V8NiAg2Cu (P4/mmm)

The starting structure is that of Ti8NiCu3 (P4/mmm), with Ti replaced by V, and the Cu on one of its sites replaced by Ag.

Method
VASP relaxed the atoms and the lattice in PBE, with PBE PAW potentials (V_pv, Ni_pv, Cu, Ag), a 520 eV cutoff, Gaussian smearing of 0.1 eV and 10×10×1 k-points along the computed cell's own vectors. The spins are collinear and spin–orbit coupling is left out, so no moment has an orbital part. An atom's moment is the part within a sphere round it, so the atoms' moments needn't add up to the cell's.

Computing times, on virtual CPUs of a shared server
Method | k-points | Work | Runs | Total CPU time
PBE (VASP) | 10×10×1 | 1 cell of 12 atoms, relaxed | 6 | 12 h
A total includes any relaxation, mostly from another method's geometry, and further runs for band edges, spin states, other properties or references, whose cells and meshes can differ.

A machine-learned potential finds that the relaxed structure, once disturbed, distorts and gains about 30 meV per atom or more. The atoms moved far, or the cell changed much in shape, as it relaxed. So its bonds may not be those of the starting structure. The PBE formation energy is against the pure elements, each relaxed by the same method, and has no fitted corrections. In a test on known compounds, such values lay typically 0.05 eV per atom from measured enthalpies, and over 0.18 in one case of ten.

Structure
The crystal is tetragonal, P4/mmm (No. 123), with a = 2.569 Å, c = 25.085 Å. These and the sites are of the conventional cell, and the computed one has 12 atoms.

Element | Site | Position | Spin moment in PBE (μB)
V | 2h | 1/2, 1/2, 0.0737 | 0.00
V | 2g | 0, 0, 0.3393 | 0.00
V | 2h | 1/2, 1/2, 0.4212 | 0.00
V | 2g | 0, 0, 0.1559 | 0.00
Ni | 1a | 0, 0, 0 | 0.00
Cu | 1b | 0, 0, 1/2 | 0.00
Ag | 2h | 1/2, 1/2, 0.2477 | 0.00

Results
Net spin moment of the 12-atom cell: PBE gives 0.00 μB
Formation energy: PBE gives 0.098 eV/atom
Volume: PBE gives 13.79 Å³ per atom

In PBE the state given has no atom with a moment of 0.1 μB or more, and no gap or one of under 0.1 eV. Its spins started with sizes of 2.5 μB on V and 1.5 μB on Ni. The crystal was first relaxed from a start with parallel spins, and two other patterns of signs were then tried at that geometry. Both ended with much the same moments as the first. An order that wasn't tried may lie lower. The relaxation kept the symmetry of the atoms and their starting spins. Any distortions of under 0.02 Å were then averaged out.

As the formation energy is positive, the crystal is unstable against its elements in this method.